Relaxed structures: ZrTa6C7

A uniaxial stress strained ZrTa6C7 along [0001]. Positive strain is tensile. Indices refer to the conventional cell of the ordered crystal (R-3m). On the cubic axes of the simpler crystal in which Zr and Ta aren't told apart, [0001] is of the type <111>. The atoms and the rest of the lattice relaxed, so that the only stress is the imposed one.

ZrTa6C7 (R-3m), -2% uniaxial strain along [0001], relaxed in PBEsol:
{"group": "R-3m", "cell": {"a": 3.177, "c": 53.13}, "sites": [["C", "3b", 0, 0, 0.5], ["C", "6c", 0, 0, 0.0726], ["C", "6c", 0, 0, 0.2137], ["C", "6c", 0, 0, 0.3591], ["Ta", "6c", 0, 0, 0.1432], ["Ta", "6c", 0, 0, 0.2842], ["Ta", "6c", 0, 0, 0.4293], ["Zr", "3a", 0, 0, 0]]}

ZrTa6C7 (R-3m), -1% uniaxial strain along [0001], relaxed in PBEsol:
{"group": "R-3m", "cell": {"a": 3.168, "c": 53.672}, "sites": [["C", "3b", 0, 0, 0.5], ["C", "6c", 0, 0, 0.0726], ["C", "6c", 0, 0, 0.2137], ["C", "6c", 0, 0, 0.3592], ["Ta", "6c", 0, 0, 0.1432], ["Ta", "6c", 0, 0, 0.2843], ["Ta", "6c", 0, 0, 0.4293], ["Zr", "3a", 0, 0, 0]]}

ZrTa6C7 (R-3m), +1% uniaxial strain along [0001], relaxed in PBEsol:
{"group": "R-3m", "cell": {"a": 3.151, "c": 54.757}, "sites": [["C", "3b", 0, 0, 0.5], ["C", "6c", 0, 0, 0.0726], ["C", "6c", 0, 0, 0.2137], ["C", "6c", 0, 0, 0.3593], ["Ta", "6c", 0, 0, 0.1431], ["Ta", "6c", 0, 0, 0.2843], ["Ta", "6c", 0, 0, 0.4294], ["Zr", "3a", 0, 0, 0]]}

ZrTa6C7 (R-3m), +2% uniaxial strain along [0001], relaxed in PBEsol:
{"group": "R-3m", "cell": {"a": 3.144, "c": 55.299}, "sites": [["C", "3b", 0, 0, 0.5], ["C", "6c", 0, 0, 0.0727], ["C", "6c", 0, 0, 0.2136], ["C", "6c", 0, 0, 0.3593], ["Ta", "6c", 0, 0, 0.1431], ["Ta", "6c", 0, 0, 0.2843], ["Ta", "6c", 0, 0, 0.4295], ["Zr", "3a", 0, 0, 0]]}

ZrTa6C7 (R-3m), +2% uniaxial strain along [0001], other dimensions held, relaxed in PBEsol:
{"group": "R-3m", "cell": {"a": 3.16, "c": 55.299}, "sites": [["C", "3b", 0, 0, 0.5], ["C", "6c", 0, 0, 0.0727], ["C", "6c", 0, 0, 0.2136], ["C", "6c", 0, 0, 0.3593], ["Ta", "6c", 0, 0, 0.1431], ["Ta", "6c", 0, 0, 0.2843], ["Ta", "6c", 0, 0, 0.4295], ["Zr", "3a", 0, 0, 0]]}
